Relaxed structures: GaAlAs2

Films of GaAlAs2 with (100) faces were cut to different thicknesses. Each has the bulk's composition, and bare surfaces. Indices refer to the conventional cell of the ordered crystal (Pmn21). On the cubic axes of the simpler crystal in which Al and Ga aren't told apart, (100) is of the type {110}. The in-plane lattice was held at the bulk's, and all atoms relaxed.

GaAlAs2 (Pmn21), relaxed in r2SCAN:
{"group": "Pmn2_1", "cell": {"a": 4.013, "b": 8.028, "c": 5.667}, "sites": [["Al", "2a", 0, 0.875, 0.0007], ["As", "2a", 0, 0.125, 0.7502], ["As", "2a", 0, 0.6253, 0.7497], ["Ga", "2a", 0, 0.3758, 0.9994]]}

The (100) surface of GaAlAs2 (Pmn21), 6.1 Å film, relaxed in r2SCAN:
12
Lattice="8.0283 0 0 0 5.6678 0 0 0 17.0587" pbc="T T F"
As 3.011 1.396 6.291
As 7.022 1.405 6.312
Al 1.007 2.62 6.902
Ga 5.011 2.623 6.895
Ga 3.012 0.253 8.529
Al 7.027 0.255 8.529
As 1.003 4.452 8.529
As 5.02 4.455 8.529
Al 1.007 2.62 10.157
Ga 5.011 2.623 10.164
As 7.022 1.405 10.747
As 3.011 1.396 10.768

The (100) surface of GaAlAs2 (Pmn21), 6.1 Å film, relaxed in PBE:
12
Lattice="8.1197 0 0 0 5.7292 0 0 0 17.0587" pbc="T T F"
As 3.04 1.411 6.254
As 7.108 1.408 6.282
Al 1.017 2.636 6.907
Ga 5.07 2.651 6.882
Ga 3.042 0.272 8.529
Al 7.109 0.276 8.529
As 1.006 4.505 8.529
As 5.083 4.516 8.529
Al 1.017 2.636 10.151
Ga 5.07 2.651 10.177
As 3.04 1.411 10.804
As 7.108 1.408 10.777

The (100) surface of GaAlAs2 (Pmn21), 8.1 Å film, relaxed in r2SCAN:
16
Lattice="8.0283 0 0 0 5.6678 0 0 0 19.0881" pbc="T T F"
As 3.014 1.389 6.294
As 7.021 1.407 6.297
Al 1.008 2.554 7.014
Ga 5.012 2.566 7.004
Ga 3.013 0.147 8.428
Al 7.027 0.16 8.413
As 1 4.387 8.591
As 5.023 4.393 8.589
As 3.005 1.56 10.499
As 7.029 1.553 10.497
Al 1.002 2.994 10.675
Ga 5.015 2.98 10.66
Ga 3.017 5.4 12.084
Al 7.021 5.388 12.074
As 1.007 4.241 12.791
As 5.014 4.223 12.794

The (100) surface of GaAlAs2 (Pmn21), 8.1 Å film, relaxed in PBE:
16
Lattice="8.1197 0 0 0 5.7292 0 0 0 19.0881" pbc="T T F"
As 3.042 1.407 6.245
As 7.109 1.411 6.253
Al 1.016 2.569 7.013
Ga 5.072 2.591 6.982
Ga 3.046 0.154 8.408
Al 7.109 0.17 8.399
As 1.005 4.437 8.588
As 5.086 4.449 8.584
As 3.033 1.585 10.504
As 7.114 1.572 10.5
Al 1.011 3.034 10.689
Ga 5.074 3.018 10.68
Al 7.104 5.433 12.076
Ga 3.047 5.456 12.106
As 1.011 4.276 12.835
As 5.078 4.271 12.843

The (100) surface of GaAlAs2 (Pmn21), 10.1 Å film, relaxed in r2SCAN:
20
Lattice="8.0283 0 0 0 5.6678 0 0 0 21.1175" pbc="T T F"
As 3.015 1.346 6.324
As 7.02 1.366 6.332
Al 1.009 2.525 7.003
Ga 5.01 2.536 6.996
Ga 3.015 0.135 8.485
Al 7.024 0.144 8.47
As 1.001 4.381 8.55
As 5.021 4.381 8.56
As 3.003 1.504 10.559
As 7.028 1.493 10.559
Ga 5.016 2.933 10.559
Al 0.998 2.95 10.559
Ga 3.015 0.135 12.633
Al 7.024 0.144 12.647
As 1.001 4.381 12.567
As 5.021 4.381 12.557
Al 1.009 2.525 14.115
Ga 5.01 2.536 14.122
As 3.015 1.346 14.794
As 7.02 1.366 14.786

The (100) surface of GaAlAs2 (Pmn21), 10.1 Å film, relaxed in PBE:
20
Lattice="8.1197 0 0 0 5.7292 0 0 0 21.1175" pbc="T T F"
As 3.042 1.361 6.265
As 7.107 1.368 6.28
Al 1.018 2.539 6.988
Ga 5.069 2.561 6.961
Al 7.107 0.153 8.448
Ga 3.046 0.143 8.457
As 1.007 4.429 8.532
As 5.084 4.438 8.537
As 3.032 1.526 10.559
As 7.113 1.508 10.559
Al 1.007 2.984 10.559
Ga 5.075 2.968 10.559
As 1.007 4.429 12.586
As 5.084 4.438 12.58
Ga 3.046 0.143 12.661
Al 7.107 0.153 12.669
Al 1.018 2.539 14.129
Ga 5.069 2.561 14.157
As 7.107 1.368 14.838
As 3.042 1.361 14.853

The (100) surface of GaAlAs2 (Pmn21), 12.2 Å film, relaxed in r2SCAN:
24
Lattice="8.0283 0 0 0 5.6678 0 0 0 23.1468" pbc="T T F"
As 3.016 1.338 6.326
As 7.021 1.356 6.332
Al 1.009 2.509 7.023
Ga 5.012 2.521 7.016
Ga 3.016 0.108 8.473
Al 7.025 0.117 8.458
As 1.002 4.358 8.584
As 5.021 4.358 8.592
As 3.006 1.496 10.535
As 7.028 1.493 10.527
Al 1.001 2.932 10.609
Ga 5.015 2.918 10.609
Ga 3.014 0.084 12.538
Al 7.027 0.098 12.538
As 1.001 4.327 12.62
As 5.023 4.33 12.612
As 3.007 1.525 14.555
As 7.026 1.524 14.562
Ga 5.013 2.942 14.674
Al 1.003 2.951 14.689
Al 7.019 5.343 16.124
Ga 3.017 5.355 16.131
As 1.007 4.19 16.815
As 5.012 4.172 16.821

The (100) surface of GaAlAs2 (Pmn21), 12.2 Å film, relaxed in PBE:
24
Lattice="8.1197 0 0 0 5.7292 0 0 0 23.1468" pbc="T T F"
As 3.042 1.353 6.254
As 7.108 1.359 6.267
Al 1.017 2.523 6.998
Ga 5.071 2.545 6.969
Ga 3.047 0.115 8.43
Al 7.108 0.124 8.422
As 1.008 4.405 8.558
As 5.084 4.414 8.559
As 3.035 1.519 10.518
As 7.112 1.507 10.513
Al 1.009 2.964 10.6
Ga 5.074 2.953 10.6
Ga 3.045 0.089 12.547
Al 7.11 0.099 12.547
As 1.007 4.372 12.634
As 5.085 4.384 12.629
As 3.036 1.549 14.588
As 7.112 1.54 14.589
Al 1.012 2.989 14.725
Ga 5.073 2.979 14.717
Al 7.102 5.388 16.149
Ga 3.049 5.409 16.178
As 1.012 4.223 16.88
As 5.078 4.218 16.893
